Relaxed structures from a DFT study of As on Mg's site in MgO (Fm-3m)

They can include metastable forms and reference structures, such as a clean host or a free molecule. Learned potentials proposed many of the starting structures, and made any amorphous part.

A periodic cell (AsMg79O80, atomic moments summing to 0.7 μB), relaxed in r2SCAN:
160
Lattice="-4.204 8.408 8.408 -8.408 8.408 -4.204 -4.204 -8.408 8.408" pbc="T T T"
O -4.204 4.204 -2.102
Mg -8.408 6.289 -2.085
O -6.3 6.316 -2.111
O -8.41 8.408 -2.038
As -0.001 0.003 0.003
O -4.253 2.133 -0.003
Mg -2.156 2.08 0
Mg -8.413 4.206 0.003
O -6.317 4.219 -0.003
Mg -4.214 4.211 -0.002
O -8.413 6.307 0.001
Mg -6.306 6.313 -0.002
Mg -8.407 8.408 0.025
Mg -6.306 0 2.102
O -4.249 0 2.127
Mg -2.158 0 2.077
O -10.507 2.094 2.11
Mg -8.393 2.105 2.104
O -6.306 2.111 2.102
Mg -4.219 2.105 2.101
O -2.105 2.094 2.094
Mg -10.507 4.201 2.106
O -8.407 4.209 2.101
Mg -6.306 4.212 2.102
O -4.205 4.208 2.103
O -10.508 6.304 2.103
Mg -8.408 6.306 2.103
O -6.306 6.31 2.102
Mg -10.516 8.408 2.1
O -8.412 8.409 2.104
Mg -6.306 8.408 2.102
O -10.508 10.511 2.102
Mg -8.408 10.511 2.103
Mg -10.506 12.614 2.106
O -2.102 -4.204 4.204
Mg -6.286 -2.121 4.208
O -4.201 -2.109 4.204
Mg -2.107 -2.099 4.203
O -10.183 -0.001 4.207
Mg -8.274 -0.001 4.21
O -6.272 0 4.214
Mg -4.202 0 4.209
O -2.105 0 4.2
Mg -10.456 2.08 4.204
O -8.358 2.132 4.207
Mg -6.286 2.12 4.207
O -4.201 2.109 4.205
Mg -2.107 2.099 4.203
O -10.503 4.199 4.203
Mg -8.398 4.211 4.206
O -6.295 4.219 4.208
Mg -4.199 4.206 4.202
O -2.102 4.204 4.204
Mg -10.509 6.303 4.202
O -8.408 6.306 4.202
Mg -6.306 6.313 4.207
O -4.199 6.307 4.202
O -10.521 8.408 4.194
Mg -8.42 8.408 4.199
O -6.316 8.408 4.206
Mg -10.51 10.513 4.202
O -8.408 10.509 4.202
O -10.502 12.616 4.203
O -12.611 14.649 4.205
Mg -6.305 -4.21 6.312
O -4.201 -4.206 6.305
Mg -8.387 -2.103 6.308
O -6.29 -2.109 6.311
Mg -4.197 -2.104 6.305
Mg -10.457 0 6.285
O -8.359 0 6.337
Mg -6.285 0 6.322
O -4.201 0 6.31
Mg -12.612 2.119 6.324
O -10.505 2.092 6.296
Mg -8.387 2.103 6.308
O -6.29 2.108 6.311
Mg -4.197 2.104 6.305
O -12.615 4.202 6.307
Mg -10.51 4.198 6.299
O -8.408 4.204 6.306
Mg -6.305 4.21 6.312
O -4.2 4.206 6.306
Mg -12.618 6.304 6.307
O -10.526 6.299 6.301
Mg -8.429 6.305 6.304
O -6.311 6.316 6.316
Mg -4.204 6.291 6.29
O -12.614 8.408 6.302
Mg -10.531 8.408 6.289
O -8.457 8.407 6.275
Mg -6.357 8.408 6.327
Mg -12.618 10.511 6.307
O -10.526 10.517 6.301
Mg -8.429 10.51 6.304
O -12.615 12.613 6.307
Mg -10.51 12.618 6.3
O -4.205 -6.242 8.409
O -6.313 -4.209 8.409
Mg -4.204 -4.181 8.408
O -8.407 -2.102 8.41
Mg -6.306 -2.105 8.41
O -4.204 -2.102 8.407
O -10.5 0 8.406
Mg -8.396 0 8.413
O -6.295 0 8.418
Mg -4.204 0 8.408
O -12.617 2.101 8.41
Mg -10.51 2.095 8.405
O -8.408 2.102 8.41
Mg -6.306 2.105 8.41
O -4.204 2.102 8.409
Mg -12.617 4.202 8.411
O -10.521 4.189 8.404
Mg -8.418 4.197 8.406
O -6.313 4.208 8.409
Mg -4.204 4.181 8.408
Mg -14.709 6.309 8.409
O -12.614 6.299 8.407
Mg -10.529 6.287 8.405
O -8.457 6.276 8.405
Mg -6.359 6.328 8.409
O -14.71 8.408 8.411
Mg -12.614 8.408 8.403
O -10.544 8.408 8.398
Mg -8.541 8.408 8.402
O -6.632 8.408 8.405
Mg -14.708 10.507 8.409
O -12.614 10.517 8.408
Mg -10.529 10.529 8.404
Mg -6.31 -4.206 10.506
Mg -8.408 -2.104 10.509
O -6.308 -2.103 10.51
O -8.404 -0.001 10.508
Mg -6.299 0 10.512
O -10.51 2.098 10.51
Mg -8.408 2.102 10.509
O -6.308 2.104 10.509
O -12.61 4.2 10.509
Mg -10.51 4.196 10.51
O -8.409 4.199 10.51
Mg -6.309 4.206 10.506
O -14.711 6.313 10.518
Mg -12.597 6.303 10.511
O -10.51 6.296 10.51
Mg -8.423 6.303 10.508
O -6.309 6.314 10.502
Mg -14.659 8.408 10.535
O -12.566 8.408 10.485
Mg -8.409 0 12.586
Mg -10.51 2.095 12.614
O -8.403 2.101 12.61
Mg -12.602 4.197 12.613
O -10.499 4.189 12.615
Mg -8.403 4.202 12.609
Mg -14.661 6.328 12.612
O -12.562 6.275 12.614
O -8.405 0.001 14.647
O -10.515 2.092 14.723
Mg -8.408 2.118 14.696

A periodic cell (AsMg79O80, charge +2, atomic moments summing to 0.9 μB), relaxed in r2SCAN:
160
Lattice="-4.204 8.408 8.408 -8.408 8.408 -4.204 -4.204 -8.408 8.408" pbc="T T T"
O -8.407 8.408 -2.183
O -4.204 4.204 -2.102
Mg -8.409 6.261 -2.058
O -6.321 6.319 -2.116
As 0 0 0
O -4.199 2.089 0.001
Mg -2.146 2.147 -0.001
Mg -8.409 4.197 0.008
O -6.31 4.205 -0.003
Mg -4.212 4.212 0
Mg -10.512 6.302 0.008
O -8.407 6.319 -0.005
Mg -6.302 6.301 0.008
O -10.494 8.408 -0.005
Mg -10.512 10.514 0.008
Mg -8.409 8.408 0.069
Mg -6.306 0 2.102
O -4.195 0 2.087
Mg -2.143 0 2.146
O -10.524 2.089 2.116
Mg -8.4 2.107 2.098
O -6.306 2.1 2.102
Mg -4.212 2.107 2.106
O -2.088 2.089 2.087
Mg -10.505 4.213 2.1
O -8.411 4.203 2.106
Mg -6.306 4.204 2.102
O -4.201 4.203 2.098
O -10.508 6.306 2.103
Mg -8.408 6.303 2.112
O -6.306 6.308 2.102
Mg -10.512 8.408 2.114
O -8.404 8.408 2.116
Mg -6.306 8.408 2.102
O -10.508 10.509 2.103
Mg -8.408 10.513 2.112
Mg -10.505 12.603 2.1
O -2.102 -4.204 4.204
Mg -6.296 -2.105 4.204
O -4.196 -2.101 4.201
O -10.591 0 4.203
Mg -8.339 0 4.205
O -6.292 0 4.2
Mg -4.206 0 4.212
Mg -10.466 2.147 4.205
O -8.413 2.089 4.203
Mg -6.296 2.105 4.204
O -4.196 2.101 4.201
O -10.523 4.199 4.206
Mg -8.4 4.212 4.205
O -6.302 4.205 4.207
Mg -4.203 4.197 4.196
O -2.102 4.204 4.204
Mg -10.508 6.315 4.206
O -8.405 6.307 4.212
Mg -6.31 6.301 4.197
O -4.205 6.319 4.209
O -10.507 8.408 4.211
Mg -8.416 8.408 4.202
O -6.291 8.408 4.213
Mg -10.508 10.501 4.206
O -8.405 10.509 4.212
O -10.523 12.617 4.206
Mg -6.308 -4.195 6.302
O -4.202 -4.209 6.319
Mg -8.4 -2.106 6.308
O -6.305 -2.102 6.304
Mg -4.202 -2.093 6.304
Mg -10.466 0 6.347
O -8.413 0 6.29
Mg -6.294 0 6.308
O -4.197 0 6.303
Mg -12.613 2.147 6.35
O -10.525 2.089 6.292
Mg -8.4 2.106 6.308
O -6.305 2.102 6.304
Mg -4.202 2.093 6.304
O -12.614 4.199 6.293
Mg -10.508 4.213 6.311
O -8.408 4.204 6.306
Mg -6.308 4.195 6.302
O -4.202 4.209 6.319
Mg -12.614 6.315 6.308
O -10.511 6.307 6.308
Mg -8.416 6.302 6.304
O -6.291 6.319 6.32
Mg -4.203 6.261 6.262
O -12.619 8.408 6.309
Mg -10.522 8.408 6.304
O -8.403 8.408 6.322
Mg -6.35 8.408 6.265
Mg -12.614 10.501 6.308
O -10.511 10.51 6.308
Mg -8.416 10.514 6.304
O -12.614 12.617 6.293
Mg -10.508 12.603 6.311
O -4.204 -6.386 8.408
O -6.293 -4.209 8.406
Mg -4.204 -4.134 8.408
O -8.411 -2.101 8.4
Mg -6.308 -2.093 8.406
O -4.204 -2.091 8.408
O -10.526 0 8.399
Mg -8.4 0 8.41
O -6.309 0 8.401
Mg -4.204 0 8.408
O -12.611 2.089 8.404
Mg -10.506 2.107 8.416
O -8.411 2.101 8.4
Mg -6.308 2.093 8.406
O -4.204 2.091 8.408
Mg -4.204 4.134 8.408
Mg -12.613 4.212 8.416
O -10.514 4.203 8.405
Mg -8.416 4.196 8.407
O -6.293 4.209 8.406
O -12.62 6.307 8.411
Mg -10.52 6.303 8.408
O -8.403 6.319 8.409
Mg -6.35 6.261 8.408
O -4.204 6.386 8.408
Mg -12.61 8.408 8.4
O -10.524 8.408 8.412
Mg -8.477 8.408 8.408
O -6.226 8.408 8.409
O -12.62 10.509 8.411
Mg -10.52 10.513 8.408
Mg -6.311 -4.195 10.512
Mg -8.408 -2.105 10.5
O -6.308 -2.101 10.509
O -8.412 0 10.496
Mg -6.304 0 10.498
O -10.51 2.1 10.51
Mg -8.408 2.105 10.5
O -6.308 2.102 10.509
O -12.615 4.205 10.514
Mg -10.51 4.204 10.51
O -8.405 4.205 10.506
Mg -6.311 4.195 10.512
O -14.728 6.319 10.525
Mg -12.604 6.301 10.506
O -10.51 6.308 10.51
Mg -8.416 6.301 10.514
O -6.292 6.319 10.496
Mg -14.673 8.408 10.466
O -12.621 8.408 10.525
Mg -8.407 0 12.543
Mg -6.304 -2.106 12.604
O -6.322 0 12.617
Mg -10.514 2.107 12.604
O -8.409 2.089 12.617
Mg -6.304 2.106 12.604
Mg -12.604 4.196 12.613
O -10.506 4.203 12.615
Mg -8.407 4.212 12.604
Mg -14.67 6.261 12.613
O -12.617 6.319 12.611
O -10.496 2.089 14.728
Mg -8.407 2.147 14.67
O -8.409 0 14.795

A periodic cell (AsMg79O80, charge -3), relaxed in r2SCAN:
160
Lattice="-4.204 8.408 8.408 -8.408 8.408 -4.204 -4.204 -8.408 8.408" pbc="T T T"
Mg -8.405 6.358 -2.16
O -4.239 4.245 -2.098
O -6.308 6.308 -2.084
O -8.418 8.416 -1.956
O -4.271 2.144 -0.007
Mg -2.075 2.082 0
Mg -8.412 4.211 -0.003
O -6.317 4.223 0.001
Mg -4.214 4.209 -0.004
Mg -10.496 6.314 -0.015
O -8.415 6.298 0.017
Mg -6.323 6.317 -0.011
Mg -8.408 8.41 0.013
Mg -10.506 10.516 0
O -10.507 12.605 0.016
Mg -6.304 0.003 2.116
Mg -2.066 0.026 2.083
Mg -8.395 2.119 2.128
O -6.305 2.11 2.106
Mg -4.198 2.095 2.083
O -2.126 2.13 2.146
O -10.447 2.16 2.081
Mg -10.491 4.215 2.12
O -8.395 4.222 2.103
Mg -6.304 4.212 2.103
O -4.214 4.175 2.071
O -10.502 6.32 2.102
Mg -8.398 6.301 2.104
O -6.319 6.314 2.085
Mg -10.505 8.407 2.094
O -8.404 8.408 2.101
O -10.504 10.491 2.103
Mg -8.391 10.511 2.102
Mg -10.478 12.584 2.125
O -4.273 0.005 2.158
O -4.241 6.172 4.047
O -2.103 -4.195 4.2
Mg -6.28 -2.112 4.207
O -4.192 -2.096 4.199
Mg -8.291 -0.001 4.243
O -6.274 0.001 4.229
Mg -4.197 0.004 4.198
O -2.119 0.004 4.226
Mg -10.691 1.951 4.178
O -8.354 2.12 4.209
Mg -6.297 2.117 4.209
O -4.207 2.097 4.205
Mg -8.423 4.185 4.21
O -6.316 4.186 4.199
Mg -4.197 4.184 4.18
O -10.5 4.253 4.203
O -12.605 6.346 4.205
Mg -10.493 6.311 4.211
O -8.402 6.314 4.2
Mg -6.275 6.292 4.214
Mg -12.597 8.407 4.205
O -10.5 8.405 4.187
Mg -8.405 8.406 4.193
O -6.31 8.415 4.196
O -12.605 10.467 4.201
Mg -10.49 10.494 4.207
O -8.407 10.498 4.19
Mg -12.608 12.49 4.233
O -10.471 12.532 4.218
O -10.173 -0.043 4.29
Mg -12.623 4.321 4.252
O -12.573 14.376 4.281
O -12.688 2.436 4.362
Mg -6.343 -4.157 6.32
O -4.204 -4.134 6.291
Mg -8.423 -2.079 6.296
O -6.289 -2.084 6.315
Mg -4.193 -2.086 6.298
Mg -10.567 -0.001 6.252
Mg -6.294 0.003 6.328
O -4.198 0 6.311
Mg -12.637 2.074 6.298
O -10.522 2.099 6.311
Mg -8.435 2.086 6.282
O -6.3 2.089 6.313
Mg -4.202 2.089 6.293
O -4.202 4.133 6.287
Mg -10.532 4.187 6.29
O -8.428 4.186 6.306
Mg -6.322 4.186 6.319
O -6.353 6.248 6.286
Mg -12.623 6.326 6.347
O -10.51 6.314 6.307
Mg -8.413 6.284 6.32
O -12.567 8.413 6.278
Mg -10.51 8.408 6.296
O -8.464 8.414 6.283
Mg -6.463 8.454 6.333
Mg -12.611 10.499 6.328
O -10.517 10.504 6.307
Mg -8.445 10.554 6.315
Mg -10.531 12.63 6.293
O -8.348 0.003 6.362
O -12.613 4.283 6.372
Mg -4.206 6.159 6.403
O -12.613 12.552 6.351
O -14.572 8.453 8.265
O -6.349 -4.132 8.413
O -8.421 -2.087 8.409
Mg -6.32 -2.085 8.414
O -10.503 0.005 8.425
Mg -8.421 0.007 8.4
O -6.291 0.004 8.418
O -12.612 2.117 8.435
Mg -10.518 2.1 8.396
O -8.419 2.102 8.407
Mg -6.323 2.095 8.405
O -6.327 4.147 8.401
Mg -12.622 4.221 8.419
O -10.503 4.195 8.412
Mg -8.391 4.22 8.401
O -12.589 6.317 8.431
Mg -10.512 6.289 8.411
O -8.447 6.296 8.401
Mg -6.16 6.482 8.38
Mg -12.589 8.41 8.406
O -10.528 8.414 8.406
Mg -8.513 8.422 8.44
Mg -14.698 10.492 8.418
O -12.584 10.522 8.418
Mg -10.523 10.539 8.414
O -6.633 8.484 8.557
Mg -6.301 -4.19 10.52
Mg -8.405 -2.134 10.48
O -6.303 -2.087 10.497
Mg -10.511 -0.001 10.498
O -8.405 0.01 10.477
Mg -6.272 0.001 10.49
O -10.494 2.097 10.516
Mg -8.397 2.12 10.496
O -6.305 2.108 10.495
O -12.564 4.164 10.517
Mg -10.495 4.199 10.507
O -8.4 4.21 10.509
Mg -6.286 4.22 10.481
Mg -12.577 6.278 10.54
O -10.493 6.3 10.513
Mg -8.385 6.326 10.48
O -6.303 6.312 10.51
O -12.543 8.411 10.503
O -14.566 6.164 10.579
Mg -14.573 8.411 10.599
Mg -8.412 0.013 12.484
Mg -10.513 2.117 12.634
O -8.406 2.119 12.606
Mg -12.611 4.212 12.619
O -10.488 4.215 12.602
Mg -8.393 4.223 12.598
O -12.527 6.271 12.633
Mg -14.765 6.359 12.615
Mg -6.372 -2.037 12.7
O -7.849 -0.572 14.133
O -10.638 2.241 14.684
Mg -8.449 2.274 14.737
As -8.526 0.137 15.784

A periodic cell (AsMg38O39, charge +3), relaxed in HSE06:
78
Lattice="-6.306 4.204 6.306 -6.306 -6.306 4.204 6.306 4.204 6.306" pbc="T T T"
O 0.001 -0.003 1.852
O -2.089 -2.091 2.084
Mg -2.145 -0.001 2.139
Mg -4.159 -4.164 4.199
O -4.226 -2.111 4.201
Mg -2.107 -2.102 4.191
Mg -4.197 0.007 4.201
O -2.079 -0.004 4.193
O -4.214 2.114 4.213
Mg -2.102 2.099 4.201
O 0.001 2.07 4.194
Mg 2.104 2.099 4.201
Mg 0.001 0.004 4.294
Mg -6.305 -4.174 6.343
O -4.214 -4.22 6.288
O -6.305 -2.137 6.278
Mg -4.197 -2.112 6.299
O -2.079 -2.102 6.308
Mg -6.305 -0.094 6.307
O -4.225 0.005 6.3
Mg -2.107 -0.004 6.311
O 0.001 -0.025 6.335
Mg -4.16 2.058 6.303
O -2.11 2.12 6.305
Mg 0.001 2.098 6.31
O 2.111 2.12 6.305
O -6.305 2.348 6.301
As -6.305 4.202 6.305
O -8.415 -2.108 8.423
Mg -6.305 -2.112 8.402
O -4.195 -2.108 8.423
Mg -2.145 -2.104 8.361
Mg -8.408 -0.003 8.403
O -6.305 0.003 8.373
Mg -4.202 -0.003 8.403
O -2.089 -0.015 8.418
Mg 0.001 0.041 8.372
Mg -6.305 2.057 8.436
O -4.215 2.113 8.39
Mg -2.102 2.101 8.404
O 0.001 2.096 8.433
Mg 2.104 2.102 8.404
Mg -4.159 4.202 8.445
O -2.109 4.206 8.384
Mg 0.001 4.212 8.405
O 2.111 4.206 8.383
O -10.756 -2.104 10.505
Mg -8.319 -2.104 10.505
O -6.305 -2.104 10.505
Mg -4.291 -2.104 10.505
O -1.854 -2.104 10.505
O 0.001 -0.25 10.505
O -8.415 -0.022 10.502
Mg -6.305 0 10.497
O -4.195 -0.021 10.502
Mg -2.144 0.04 10.505
O -6.305 2.124 10.474
Mg -4.196 2.102 10.497
O -2.078 2.093 10.507
Mg 0.001 2.193 10.499
O -4.225 4.2 10.499
Mg -2.107 4.21 10.507
O 0.001 4.235 10.528
O -2.09 6.318 10.519
Mg 0.001 6.272 10.462
Mg -6.305 2.094 12.516
Mg -8.408 -0.001 12.606
O -6.305 0.028 12.612
Mg -4.202 -0.001 12.607
O -2.09 -0.016 12.595
O -4.225 2.102 12.614
Mg -2.107 2.092 12.605
Mg -4.197 4.2 12.616
O -2.078 4.209 12.606
Mg -2.144 6.263 12.609
Mg -4.159 2.1 14.667
O -4.214 4.189 14.723
O -6.305 2.101 14.96

A periodic cell (AsMg38O39, charge +2, net moment 1 μB), relaxed in HSE06:
78
Lattice="-6.306 4.204 6.306 -6.306 -6.306 4.204 6.306 4.204 6.306" pbc="T T T"
O 0.001 -0.004 2.001
O -2.092 -2.095 2.088
Mg -2.141 -0.001 2.136
Mg -4.162 -4.168 4.199
O -4.214 -2.107 4.2
Mg -2.103 -2.102 4.198
Mg -4.201 0 4.202
O -2.09 -0.002 4.196
O -4.212 2.109 4.209
Mg -2.1 2.1 4.202
O 0.001 2.085 4.197
Mg 2.102 2.099 4.202
Mg 0.001 0.002 4.254
Mg -6.305 -4.173 6.341
O -4.211 -4.215 6.293
O -6.305 -2.122 6.29
Mg -4.201 -2.105 6.299
O -2.09 -2.104 6.305
Mg -6.305 -0.056 6.305
O -4.214 0.002 6.301
Mg -2.103 -0.004 6.303
O 0.001 -0.014 6.319
Mg -4.163 2.062 6.302
O -2.104 2.11 6.305
Mg 0.001 2.102 6.303
O 2.106 2.11 6.305
O -6.305 2.196 6.3
O 0.001 4.202 6.302
O -8.41 -2.107 8.413
Mg -6.305 -2.105 8.406
O -4.2 -2.107 8.413
Mg -2.141 -2.104 8.365
Mg -8.407 -0.004 8.403
O -6.305 0 8.388
Mg -4.204 -0.004 8.403
O -2.093 -0.011 8.413
Mg 0.001 0.038 8.371
Mg -6.305 2.06 8.436
O -4.211 2.109 8.394
Mg -2.1 2.102 8.404
O 0.001 2.098 8.419
Mg 2.103 2.103 8.404
Mg -4.163 4.203 8.442
O -2.104 4.205 8.394
Mg 0.001 4.204 8.402
O 2.106 4.206 8.394
O -10.606 -2.104 10.505
Mg -8.354 -2.104 10.506
Mg -4.256 -2.104 10.506
O -2.004 -2.104 10.506
O 0.001 -0.097 10.506
O -8.41 -0.011 10.502
Mg -6.305 -0.004 10.504
O -4.2 -0.011 10.502
Mg -2.141 0.036 10.505
O -6.305 2.112 10.488
Mg -4.201 2.102 10.504
O -2.09 2.097 10.506
Mg 0.001 2.154 10.502
O -4.214 4.202 10.502
Mg -2.103 4.204 10.508
O 0.001 4.22 10.517
O -2.093 6.314 10.515
Mg 0.001 6.272 10.466
Mg -8.406 -0.001 12.605
O -6.305 0.014 12.609
Mg -4.204 -0.001 12.605
O -2.093 -0.011 12.599
Mg -6.305 2.097 12.553
O -4.214 2.101 12.611
Mg -2.103 2.098 12.606
Mg -4.201 4.2 12.609
O -2.09 4.205 12.607
Mg -2.141 6.266 12.608
Mg -4.162 2.1 14.671
O -4.212 4.193 14.719
O -6.305 2.102 14.805
As -6.305 2.1 16.811

A periodic cell (AsMg38O39, charge +1), relaxed in HSE06:
78
Lattice="-6.306 4.204 6.306 -6.306 -6.306 4.204 6.306 4.204 6.306" pbc="T T T"
O -2.097 -2.095 2.091
Mg -2.138 0.001 2.132
O 0 -0.003 2.112
Mg -4.168 -4.173 4.199
O -4.202 -2.1 4.197
Mg -2.099 -2.101 4.2
Mg -4.205 -0.001 4.204
O -2.103 -0.001 4.203
Mg 0 0.006 4.228
O -4.209 2.108 4.208
Mg -2.098 2.1 4.203
O 0.001 2.101 4.203
Mg 2.1 2.098 4.204
Mg -6.305 -4.174 6.337
O -4.208 -4.213 6.295
O -6.305 -2.106 6.3
Mg -4.202 -2.103 6.297
O -2.101 -2.105 6.297
Mg -6.305 -0.032 6.306
O -4.202 -0.006 6.304
Mg -2.101 -0.005 6.302
O 0.002 -0.005 6.301
O -6.306 2.074 6.303
Mg -4.171 2.068 6.304
O -2.097 2.099 6.305
Mg 0.001 2.102 6.3
O 2.099 2.1 6.305
O 0.002 4.201 6.303
O 4.187 4.203 6.304
O -8.404 -2.107 8.402
Mg -6.306 -2.102 8.407
O -4.207 -2.109 8.402
Mg -2.134 -2.105 8.37
Mg -8.401 -0.005 8.403
O -6.302 -0.007 8.402
Mg -4.203 -0.007 8.404
O -2.093 -0.009 8.411
Mg 0.003 0.03 8.37
Mg -6.307 2.064 8.434
O -4.21 2.107 8.397
Mg -2.099 2.103 8.404
O 0 2.103 8.404
Mg 2.099 2.104 8.404
Mg -4.167 4.203 8.435
O -2.096 4.205 8.405
Mg 0.001 4.201 8.402
O 2.098 4.206 8.404
O -10.483 -2.102 10.507
Mg -8.374 -2.104 10.505
Mg -4.235 -2.104 10.505
As -0.002 -2.101 10.51
O -8.403 0 10.502
Mg -6.307 -0.004 10.505
O -4.209 -0.001 10.504
Mg -2.138 0.032 10.504
O -0.001 0.016 10.507
O -6.302 2.106 10.505
Mg -4.2 2.103 10.505
O -2.099 2.102 10.504
Mg 0.003 2.13 10.501
O -4.204 4.202 10.508
Mg -2.102 4.2 10.509
O 0 4.204 10.508
O -2.095 6.311 10.512
Mg 0.001 6.275 10.472
Mg -8.403 -0.002 12.603
O -6.304 -0.002 12.602
Mg -4.206 0 12.606
O -2.096 -0.007 12.6
Mg -6.305 2.095 12.579
O -4.202 2.099 12.603
Mg -2.101 2.102 12.604
Mg -4.203 4.199 12.607
O -2.101 4.198 12.609
Mg -2.136 6.271 12.609
O -6.306 2.102 14.685
Mg -4.171 2.1 14.678
O -4.206 4.196 14.717

A periodic cell (AsMg38O39, net moment 1 μB), relaxed in HSE06:
78
Lattice="-6.306 4.204 6.306 -6.306 -6.306 4.204 6.306 4.204 6.306" pbc="T T T"
O -2.106 -2.095 2.082
Mg -2.162 -0.003 2.073
O -0.002 -0.002 2.136
Mg -4.15 -4.227 4.194
O -4.202 -2.109 4.194
Mg -2.105 -2.094 4.191
Mg -4.206 0.001 4.207
O -2.11 -0.004 4.191
Mg -0.002 -0.001 4.21
O -4.205 2.11 4.205
Mg -2.095 2.093 4.194
O -0.003 2.094 4.189
Mg 2.09 2.093 4.194
Mg -6.309 -4.188 6.311
O -4.205 -4.219 6.287
O -6.308 -2.104 6.281
Mg -4.205 -2.11 6.285
O -2.11 -2.106 6.301
Mg -6.308 -0.018 6.298
O -4.2 -0.001 6.298
Mg -2.105 -0.016 6.301
O -0.002 -0.021 6.295
O -6.307 2.052 6.3
Mg -4.152 2.118 6.298
O -2.059 2.063 6.3
Mg -0.002 2.071 6.296
O 2.054 2.063 6.3
O -8.365 -2.108 8.365
Mg -6.308 -2.105 8.372
O -4.251 -2.109 8.363
Mg -2.159 -2.107 8.42
Mg -8.401 -0.002 8.393
O -6.308 0.002 8.394
Mg -4.215 -0.003 8.394
O -2.106 -0.014 8.41
Mg -0.003 0.009 8.381
Mg -6.308 2.084 8.416
O -4.205 2.108 8.388
Mg -2.095 2.096 8.405
O -0.002 2.092 8.404
Mg 2.09 2.096 8.404
Mg -4.15 4.201 8.38
O -2.059 4.203 8.434
Mg -0.003 4.2 8.426
O 2.054 4.203 8.434
O -10.196 -2.107 10.501
Mg -8.293 -2.106 10.501
O -6.309 -2.106 10.501
Mg -4.323 -2.106 10.501
O -2.421 -2.105 10.501
As -0.005 -2.103 10.507
O -8.365 0.03 10.498
Mg -6.309 0.023 10.502
O -4.252 0.031 10.498
Mg -2.161 -0.024 10.5
O -0.004 0.041 10.5
O -6.308 2.116 10.502
Mg -4.205 2.11 10.496
O -2.109 2.094 10.501
Mg -0.003 2.113 10.499
O -4.201 4.201 10.498
Mg -2.105 4.204 10.513
O -0.003 4.199 10.517
O -2.106 6.313 10.512
Mg -0.002 6.286 10.489
Mg -8.4 0.002 12.604
O -6.308 0.001 12.609
Mg -4.217 0.002 12.605
O -2.106 -0.015 12.593
Mg -6.308 2.096 12.588
O -4.201 2.098 12.606
Mg -2.105 2.094 12.591
Mg -4.205 4.188 12.607
O -2.109 4.204 12.604
Mg -2.159 6.323 12.605
O -6.309 2.098 14.658
Mg -4.152 2.097 14.725
O -4.205 4.19 14.717

A periodic cell (AsMg38O39, charge -1), relaxed in HSE06:
78
Lattice="-6.306 4.204 6.306 -6.306 -6.306 4.204 6.306 4.204 6.306" pbc="T T T"
O -2.132 -2.132 2.108
Mg -2.159 -0.012 2.091
O -0.156 -0.142 2.298
Mg -4.14 -4.152 4.249
O -4.205 -2.105 4.208
Mg -2.095 -2.084 4.199
Mg -4.216 -0.002 4.21
O -2.135 0.004 4.229
O -4.204 2.079 4.179
Mg -2.108 2.097 4.204
O 0.01 2.112 4.204
Mg 2.137 2.137 4.246
Mg -0.016 -0.001 4.254
As -5.94 -5.938 4.567
O -3.992 4.051 6.155
O -6.294 -2.104 6.298
Mg -4.165 -2.083 6.333
O -2.092 -2.089 6.291
Mg -6.309 -0.044 6.312
O -4.191 -0.025 6.313
Mg -2.105 -0.011 6.311
O 0.01 0.016 6.282
O -6.279 1.912 6.338
Mg -4.21 2.053 6.297
O -2.066 2.071 6.305
Mg 0.008 2.096 6.304
O 2.092 2.087 6.313
Mg -2.039 4.186 6.288
Mg 2.058 4.205 6.31
Mg -6.261 -4.147 6.361
O -4.109 -4.124 6.398
O -8.369 -2.11 8.37
Mg -6.297 -2.097 8.406
O -4.219 -2.086 8.416
Mg -8.414 -0.014 8.4
O -6.309 -0.026 8.435
Mg -4.208 -0.006 8.412
O -2.13 0.004 8.388
Mg -0.014 -0.014 8.358
Mg -6.32 2.056 8.399
O -4.205 2.129 8.406
Mg -2.099 2.104 8.404
O -0.003 2.133 8.372
Mg 2.089 2.095 8.4
O -2.093 4.224 8.417
Mg -0.004 4.22 8.422
O 2.07 4.202 8.43
Mg -2.035 -2.086 8.478
Mg -4.137 4.256 8.463
O -0.162 0.2 10.357
O -6.305 -2.102 10.508
O -2.291 -2.079 10.538
O -8.401 0.002 10.517
Mg -6.31 0.005 10.516
O -4.234 0.029 10.511
Mg -2.159 -0.008 10.496
O -6.307 2.083 10.532
Mg -4.209 2.119 10.501
O -2.135 2.143 10.499
Mg -0.019 2.156 10.48
O -4.199 4.229 10.512
Mg -2.088 4.228 10.537
O -0.004 4.195 10.504
O -2.068 6.326 10.55
Mg 0.016 6.368 10.583
Mg -8.365 0.035 12.647
O -6.303 -0.016 12.603
Mg -4.218 -0.002 12.61
O -2.086 -0.002 12.608
Mg -6.301 2.093 12.579
O -4.182 2.102 12.583
Mg -2.104 2.095 12.591
Mg -4.189 4.21 12.612
O -2.115 4.188 12.619
Mg -2.036 6.367 12.635
O -6.278 2.124 14.534
Mg -4.211 2.086 14.663
O -4.208 4.196 14.735
